Relaxed structures: SnGe2

One point defect at a time was put into SnGe2: Ge vacancy (site 4 of 8); Ge vacancy (site 8 of 8); F interstitial. The perfect cell has 24 atoms. Its lattice was held, and the atoms relaxed.

SnGe2 (Pmm2), relaxed in r2SCAN (our DFT code):
{"group": "Pmm2", "cell": {"a": 4.216, "b": 4.231, "c": 18.028}, "sites": [["Ge", "1a", 0, 0, 0.0891], ["Ge", "1a", 0, 0, 0.4146], ["Ge", "1b", 0, 0.5, 0.1647], ["Ge", "1b", 0, 0.5, 0.4904], ["Ge", "1b", 0, 0.5, 0.8389], ["Ge", "1c", 0.5, 0, 0.0131], ["Ge", "1c", 0.5, 0, 0.3388], ["Ge", "1d", 0.5, 0.5, 0.5664], ["Sn", "1a", 0, 0, 0.7529], ["Sn", "1c", 0.5, 0, 0.6529], ["Sn", "1d", 0.5, 0.5, 0.2519], ["Sn", "1d", 0.5, 0.5, 0.9262]]}

SnGe2 (Pmm2), relaxed in PBEsol (our DFT code):
{"group": "Pmm2", "cell": {"a": 4.204, "b": 4.229, "c": 18.007}, "sites": [["Ge", "1a", 0, 0, 0.0135], ["Ge", "1a", 0, 0, 0.3388], ["Ge", "1b", 0, 0.5, 0.566], ["Ge", "1c", 0.5, 0, 0.0894], ["Ge", "1c", 0.5, 0, 0.4145], ["Ge", "1d", 0.5, 0.5, 0.1646], ["Ge", "1d", 0.5, 0.5, 0.49], ["Ge", "1d", 0.5, 0.5, 0.8389], ["Sn", "1a", 0, 0, 0.6524], ["Sn", "1b", 0, 0.5, 0.252], ["Sn", "1b", 0, 0.5, 0.9267], ["Sn", "1c", 0.5, 0, 0.7532]]}

SnGe2 (Pmm2), relaxed in LDA (CP2K):
{"group": "Pmm2", "cell": {"a": 4.149, "b": 4.16, "c": 17.678}, "sites": [["Ge", "1a", 0, 0, 0.0125], ["Ge", "1a", 0, 0, 0.3387], ["Ge", "1b", 0, 0.5, 0.5672], ["Ge", "1c", 0.5, 0, 0.0888], ["Ge", "1c", 0.5, 0, 0.4148], ["Ge", "1d", 0.5, 0.5, 0.1648], ["Ge", "1d", 0.5, 0.5, 0.4909], ["Ge", "1d", 0.5, 0.5, 0.8385], ["Sn", "1a", 0, 0, 0.6537], ["Sn", "1b", 0, 0.5, 0.2518], ["Sn", "1b", 0, 0.5, 0.9257], ["Sn", "1c", 0.5, 0, 0.7524]]}

A neutral Ge vacancy (site 4 of 8) in SnGe2 (Pmm2), 24-atom cell, relaxed in r2SCAN (our DFT code):
23
Lattice="-4.2162 4.2313 0 -4.2162 -4.2313 0 4.2162 0 18.0277" pbc="T T T"
Ge -4.216 0 0.265
Ge 0 0 0.357
Ge -6.266 0 1.71
Ge -2.167 0 1.71
Ge -2.108 -2.116 3.098
Ge -2.108 2.116 3.098
Sn -4.216 -2.428 4.735
Sn -4.216 2.428 4.735
Ge -4.216 0 5.972
Ge -6.287 0 7.298
Ge -2.145 0 7.298
Ge -2.108 -2.116 8.697
Ge -2.108 2.116 8.697
Ge 0 -2.125 10.111
Ge 0 2.125 10.111
Sn -4.216 0 11.709
Sn 0 0 11.697
Sn -2.094 0 13.565
Sn 2.094 0 13.565
Ge -2.108 -2.116 15.138
Ge -2.108 2.116 15.138
Sn 0 -2.143 16.747
Sn 0 2.143 16.747

A neutral Ge vacancy (site 4 of 8) in SnGe2 (Pmm2), 24-atom cell, relaxed in PBEsol (our DFT code):
23
Lattice="-4.2037 4.229 0 -4.2037 -4.229 0 4.2037 0 18.0065" pbc="T T T"
Ge -4.204 0 0.287
Ge 0 0 0.433
Ge -6.228 0 1.776
Ge -2.18 0 1.776
Ge -2.102 -2.115 3.173
Ge -2.102 2.115 3.173
Sn -4.204 -2.473 4.847
Sn -4.204 2.473 4.847
Ge -4.204 0 6.01
Ge -6.405 0 7.16
Ge -2.003 0 7.16
Ge -2.102 -2.115 8.596
Ge -2.102 2.115 8.596
Ge 0 -2.165 10.019
Ge 0 2.165 10.019
Sn 0 0 11.572
Sn -4.204 0 11.68
Sn -2.053 0 13.538
Sn 2.053 0 13.538
Ge -2.102 -2.115 15.127
Ge -2.102 2.115 15.127
Sn 0 -2.161 16.76
Sn 0 2.161 16.76

A neutral Ge vacancy (site 4 of 8) in SnGe2 (Pmm2), 24-atom cell, relaxed in LDA (CP2K):
23
Lattice="-4.1492 4.1598 0 -4.1492 -4.1598 0 4.1492 0 17.6775" pbc="T T T"
Ge -4.149 0 0.262
Ge 0 0 0.383
Ge -6.152 0 1.714
Ge -2.146 0 1.714
Ge -2.075 -2.08 3.092
Ge -2.075 2.08 3.092
Sn -4.149 -2.406 4.717
Sn -4.149 2.406 4.717
Ge -4.149 0 5.908
Ge -6.292 0 7.073
Ge -2.007 0 7.073
Ge -2.075 -2.08 8.481
Ge -2.075 2.08 8.481
Ge 0 -2.117 9.882
Ge 0 2.117 9.882
Sn 0 0 11.419
Sn -4.149 0 11.49
Sn -2.042 0 13.279
Sn 2.042 0 13.279
Ge -2.075 -2.08 14.837
Ge -2.075 2.08 14.837
Sn 0 -2.117 16.427
Sn 0 2.117 16.427

A neutral Ge vacancy (site 8 of 8) in SnGe2 (Pmm2), 24-atom cell, relaxed in r2SCAN (our DFT code):
23
Lattice="-4.2162 4.2313 0 -4.2162 -4.2313 0 4.2162 0 18.0277" pbc="T T T"
Ge -4.216 0 0.072
Ge 0 0 0.072
Ge -6.324 0.035 1.485
Ge -2.108 -0.035 1.485
Ge -2.108 -2.116 2.917
Ge -2.108 2.116 2.863
Sn -4.237 -2.116 4.5
Sn -4.195 2.116 4.5
Ge -4.216 0 6.107
Ge 0 0 6.107
Ge -6.324 0.017 7.505
Ge -2.108 -0.017 7.505
Ge -2.108 2.116 8.874
Ge -2.108 -2.116 8.952
Ge 0.054 -2.116 10.321
Ge -0.054 2.116 10.321
Sn -4.216 0 11.941
Sn 0 0 11.941
Sn -2.108 -0.403 13.919
Sn 2.108 0.403 13.919
Ge -2.108 2.116 14.979
Sn -0.109 -2.116 16.449
Sn 0.109 2.116 16.449

A neutral Ge vacancy (site 8 of 8) in SnGe2 (Pmm2), 24-atom cell, relaxed in PBEsol (our DFT code):
23
Lattice="-4.2037 4.229 0 -4.2037 -4.229 0 4.2037 0 18.0065" pbc="T T T"
Ge -4.204 0 0.032
Ge 0 0 0.032
Ge -6.306 0.047 1.45
Ge -2.102 -0.047 1.45
Ge -2.102 2.115 2.818
Ge -2.102 -2.115 2.903
Sn -4.234 -2.115 4.483
Sn -4.174 2.115 4.483
Ge -4.204 0 6.099
Ge 0 0 6.099
Ge -6.306 0.022 7.506
Ge -2.102 -0.022 7.506
Ge -2.102 2.115 8.875
Ge -2.102 -2.115 8.966
Ge 0.055 -2.115 10.337
Ge -0.055 2.115 10.337
Sn -4.204 0 11.969
Sn 0 0 11.969
Sn -2.102 -0.46 13.985
Sn 2.102 0.46 13.985
Ge -2.102 2.115 14.941
Sn -0.166 -2.115 16.369
Sn 0.166 2.115 16.369

A neutral Ge vacancy (site 8 of 8) in SnGe2 (Pmm2), 24-atom cell, relaxed in LDA (CP2K):
23
Lattice="-4.1492 4.1598 0 -4.1492 -4.1598 0 4.1492 0 17.6775" pbc="T T T"
Ge -4.149 0 0.041
Ge 0 0 0.041
Ge -6.224 0.046 1.434
Ge -2.075 -0.046 1.434
Ge -2.075 2.08 2.785
Ge -2.075 -2.08 2.861
Sn -4.175 -2.08 4.404
Sn -4.123 2.08 4.404
Ge -4.149 0 5.984
Ge 0 0 5.984
Ge -6.224 0.02 7.366
Ge -2.075 -0.02 7.366
Ge -2.075 2.08 8.714
Ge -2.075 -2.08 8.8
Ge 0.055 -2.08 10.148
Ge -0.055 2.08 10.148
Sn -4.149 0 11.741
Sn 0 0 11.741
Sn -2.075 -0.413 13.673
Sn 2.075 0.413 13.673
Ge -2.075 2.08 14.698
Sn -0.16 -2.08 16.09
Sn 0.16 2.08 16.09

A neutral F interstitial in SnGe2 (Pmm2), 24-atom cell, relaxed in r2SCAN (our DFT code):
25
Lattice="-4.2162 4.2313 0 -4.2162 -4.2313 0 4.2162 0 18.0277" pbc="T T T"
Ge -4.216 0 0.271
Ge 0 0 0.271
Ge -6.324 -0.01 1.62
Ge -2.108 0.01 1.62
Ge -2.108 -2.116 2.968
Ge -2.108 2.116 2.982
Sn -4.214 -2.116 4.526
Sn -4.219 2.116 4.526
Ge -4.216 0 6.085
Ge 0 0 6.085
Ge -6.324 0 7.431
Ge -2.108 0 7.431
Ge -2.108 -2.116 8.797
Ge -2.108 2.116 8.786
Ge 0.006 -2.116 10.146
Ge -0.006 2.116 10.146
Sn -4.216 0 11.695
Sn 0 0 11.695
F -2.108 -2.116 12.199
Sn -2.108 -0.09 13.567
Sn 2.108 0.09 13.567
Ge -2.108 2.116 15.086
Ge -2.108 -2.116 15.242
Sn 0.05 -2.116 16.731
Sn -0.05 2.116 16.731

A neutral F interstitial in SnGe2 (Pmm2), 24-atom cell, relaxed in PBEsol (our DFT code):
25
Lattice="-4.2037 4.229 0 -4.2037 -4.229 0 4.2037 0 18.0065" pbc="T T T"
Ge -4.204 0 0.27
Ge 0 0 0.27
Ge -6.306 -0.01 1.619
Ge -2.102 0.01 1.619
Ge -2.102 -2.115 2.962
Ge -2.102 2.115 2.978
Sn -4.2 -2.115 4.523
Sn -4.207 2.115 4.523
Ge -4.204 0 6.08
Ge 0 0 6.08
Ge -6.306 -0.001 7.426
Ge -2.102 0.001 7.426
Ge -2.102 -2.115 8.786
Ge -2.102 2.115 8.781
Ge 0.003 -2.115 10.139
Ge -0.003 2.115 10.139
Sn -4.204 0 11.685
Sn 0 0 11.685
F -2.102 -2.115 12.157
Sn -2.102 -0.091 13.552
Sn 2.102 0.091 13.552
Ge -2.102 2.115 15.058
Ge -2.102 -2.115 15.223
Sn 0.054 -2.115 16.712
Sn -0.054 2.115 16.712

A neutral F interstitial in SnGe2 (Pmm2), 24-atom cell, relaxed in LDA (CP2K):
25
Lattice="-4.1492 4.1598 0 -4.1492 -4.1598 0 4.1492 0 17.6775" pbc="T T T"
Ge -4.149 0 0.253
Ge 0 0 0.253
Ge -6.224 -0.006 1.584
Ge -2.075 0.006 1.584
Ge -2.075 -2.08 2.916
Ge -2.075 2.08 2.925
Sn -4.148 -2.08 4.439
Sn -4.151 2.08 4.439
Ge -4.149 0 5.969
Ge 0 0 5.969
Ge -6.224 -0.003 7.296
Ge -2.075 0.003 7.296
Ge -2.075 -2.08 8.64
Ge -2.075 2.08 8.642
Ge -0.002 -2.08 9.975
Ge 0.002 2.08 9.975
Sn -4.149 0 11.495
Sn 0 0 11.495
F -2.075 -2.08 11.841
Sn -2.075 -0.058 13.31
Sn 2.075 0.058 13.31
Ge -2.075 2.08 14.807
Ge -2.075 -2.08 14.91
Sn 0.033 -2.08 16.399
Sn -0.033 2.08 16.399
